Trigonal HfSnTe4 from first principles

HfSnTe4 was derived from TiSnS4 (P3m1; itself made from SnS2 by substitution) by replacing S by Te, then replacing Ti by Hf.

Method
VASP relaxed the cell in rev-vdW-DF2, with PBE PAW potentials (Sn_d, Te, Hf_pv), a 450 eV cutoff, Gaussian smearing of 0.1 eV. That geometry also served for r2SCAN (VASP).

Computing times, on virtual CPUs of a shared server
Method | k-points | One run
rev-vdW-DF2 (VASP) | 10×10×3 | 2 min on 2 CPUs
r2SCAN (VASP) | 10×10×3 | 6.5 min on 1 CPU
One run is the wall time to compute the 6-atom cell from scratch, at fixed geometry with those k-points, plus any analysis of its bands, orbitals and charges, which differs between methods.

The density of states is a broadened average over interpolated bands, and can be 20% or more from the value at the Fermi level itself.

Properties
Formation energy (eV/atom): rev-vdW-DF2 gives −0.436
Volume per atom (Å³): rev-vdW-DF2 gives 31.78
Density of states at E_F (states/eV per atom): rev-vdW-DF2 gives 0.38, r2SCAN gives 0.27

It has no band gap in rev-vdW-DF2, and the states at the Fermi level are mainly Te p.

Structure
The crystal is trigonal (P3m1). Its primitive cell in JSON:
{"lattice_angstrom": [[4.0272, 0.0, 0.0], [-2.0136, 3.4877, 0.0], [0.0, 0.0, 13.5742]], "species": ["Te", "Te", "Te", "Te", "Hf", "Sn"], "fractional": [[0.6667, 0.3333, 0.7553], [0.3333, 0.6667, 0.2568], [0.0, 0.0, 0.9881], [0.0, 0.0, 0.4994], [0.3333, 0.6667, 0.6276], [0.6667, 0.3333, 0.1228]]}